Relaxed structures: LaWAs3

In LaWAs3, every La atom was replaced by In, Sb or Lu. Each began in the structure of LaWAs3, and the atoms and the lattice relaxed within its symmetry.

InWAs3 (R-3c), held on the lattice of LaWAs3, relaxed in PBEsol (VASP):
{"group": "R-3c", "cell": {"a": 7.233, "c": 14.698}, "sites": [["As", "18e", 0, 0.3899, 0.25], ["In", "6a", 0, 0, 0.25], ["W", "6b", 0, 0, 0]]}
